Al5AsTe4 (Immm)

This crystal was modelled from Sc5AsSe4 (Immm) by replacing Sc by Al, then replacing Se by Te.

The geometry is from PBEsol (420 eV cutoff) under symmetry constraints. Values from the machine-learned potential PET-OMAD-S and r2SCAN follow a separate relaxation.

Computing times, on virtual CPUs of a shared AMD EPYC server
Method | k-points | One run
PBEsol | 8×8×8 | 88 s on 1 CPU
r2SCAN | 8×8×8 | 71 s on 1 CPU
HSE06 | 8×8×8 | 43 s on 16 CPUs
PET-OMAD-S | n/a | under 1 s on 1 CPU
One run is the wall time to compute the 10-atom cell from scratch, at fixed geometry with those k-points, plus any analysis of its bands, orbitals and charges, which differs between methods.

The density of states is a broadened average over interpolated bands, and can be 20% or more from the value at the Fermi level itself.

The crystal is orthorhombic, Immm (No. 71), with a = 3.975 Å, b = 5.675 Å, c = 20.284 Å. Its sites are Al 2a (0, 0, 0), 4i (0, 0, 0.2046), 4i (0, 0, 0.4151); As 2d (0, 1/2, 0); Te 4j (1/2, 0, 0.1009), 4j (0, 1/2, 0.1959).

At 0 K, PBEsol finds it unstable, with imaginary vibration at the zone centre (down to 33i cm⁻¹).

Property | PBEsol | PET-OMAD-S | r2SCAN
Formation energy (eV/atom) | −0.231 | −0.242 | −0.230
Volume per atom (Å³) | 22.88 | 22.78 | 23.50
Bulk modulus (GPa) | 64 | 58 | 61
Density of states within 0.4 eV of E_F (states/eV per atom) | 0.33 | n/a | 0.33
Shear modulus (GPa) | 31 | 32 | 33
Debye temperature from elasticity (K) | 285 | 289 | 297

It has no band gap in PBEsol, and the states at the Fermi level are mainly Al s, Al p and Te p. It has none in HSE06 either.